Relaxed structures: ZnGeP2

In ZnGeP2, every Ge atom was replaced by Si or Sn. Each began in the structure of ZnGeP2, and the atoms and the lattice relaxed within its symmetry.

ZnSiP2 (I-42d), held on the lattice of ZnGeP2, relaxed in PBEsol (VASP):
{"group": "I-42d", "cell": {"a": 5.426, "c": 10.709}, "sites": [["P", "8d", 0.2339, 0.25, 0.625], ["Si", "4b", 0, 0, 0.5], ["Zn", "4a", 0, 0, 0]]}
